Crystal record: K3Ca3CoSb4 (P63mc)

The starting structure is that of Na3Ca3AlSb4 (P63mc), with Al replaced by Co, and Na replaced by K.

Method
VASP relaxed the atoms and the lattice in PBE, with PBE PAW potentials (K_sv, Ca_pv, Co, Sb), a 520 eV cutoff, Gaussian smearing of 0.1 eV and 3×3×4 k-points along the computed cell's own vectors. The spins are collinear and spin–orbit coupling is left out, so no moment has an orbital part. An atom's moment is the part within a sphere round it, so the atoms' moments needn't add up to the cell's. In a test, such moments on V to Ni lay typically 0.2 to 0.4 μB from measured ordered moments. In a test, a search of spin orders like the one below ended with antiparallel spins for three in four known antiferromagnets, and with parallel ones for seven in eight ferromagnets.

Computing times, on virtual CPUs of a shared Intel Xeon server
Method | k-points | Work | Runs | Total CPU time
PBE (VASP) | 3×3×4 | 1 cell of 22 atoms, relaxed | 7 | 6 h
A total includes any relaxation, mostly from another method's geometry, and further runs for band edges, spin states, other properties or references, whose cells and meshes can differ.

The PBE formation energy is against the pure elements, each relaxed by the same method, and has no fitted corrections. In a test on known compounds, such values lay typically 0.05 eV per atom from measured enthalpies, and over 0.18 in one case of ten. It doesn't show whether the crystal is stable against other compounds.

Results
Property | Method and value
Net spin moment of the 22-atom cell | PBE gives 0.00 μB
Formation energy | PBE gives −0.536 eV/atom
Volume | PBE gives 33.36 Å³ per atom

In PBE the state given has antiparallel spins that cancel, and no gap or one of under 0.1 eV. Its spins started with sizes of 2.5 μB on Co. The crystal was first relaxed from a start with parallel spins, and one other pattern of signs was then tried at that geometry. That lay 6 meV per atom of Co below the first state, so it was relaxed in its turn and is the one given. The first had parallel spins, with a net moment of 4.03 μB for this cell. So small a difference leaves the true order open. The relaxation kept the symmetry of the atoms and their starting spins. Any distortions of under 0.02 Å were then averaged out.

Structure
The crystal is hexagonal (P63mc). Its 22-atom cell in JSON:
{"lattice_angstrom": [[10.5341, 0.0, 0.0], [-5.2671, 9.1228, 0.0], [0.0, 0.0, 7.6363]], "species": ["K", "K", "K", "K", "K", "K", "Ca", "Ca", "Ca", "Ca", "Ca", "Ca", "Co", "Co", "Sb", "Sb", "Sb", "Sb", "Sb", "Sb", "Sb", "Sb"], "fractional": [[0.1365, 0.2729, 0.0326], [0.1365, 0.8635, 0.0326], [0.7271, 0.8635, 0.0326], [0.8635, 0.7271, 0.5326], [0.8635, 0.1365, 0.5326], [0.2729, 0.1365, 0.5326], [0.5164, 0.0328, 0.2419], [0.5164, 0.4836, 0.2419], [0.9672, 0.4836, 0.2419], [0.4836, 0.9672, 0.7419], [0.4836, 0.5164, 0.7419], [0.0328, 0.5164, 0.7419], [0.3333, 0.6667, 0.3401], [0.6667, 0.3333, 0.8401], [0.2066, 0.4133, 0.4711], [0.2066, 0.7934, 0.4711], [0.5867, 0.7934, 0.4711], [0.7934, 0.5867, 0.9711], [0.7934, 0.2066, 0.9711], [0.4133, 0.2066, 0.9711], [0.3333, 0.6667, 0.0087], [0.6667, 0.3333, 0.5087]]}

Spin moments in μB, in the same order of atoms:
PBE: 0.00 0.00 0.00 0.00 0.00 0.00 0.00 0.00 0.00 0.00 0.00 0.00 1.28 −1.28 0.00 0.00 0.00 0.00 0.00 0.00 0.01 −0.01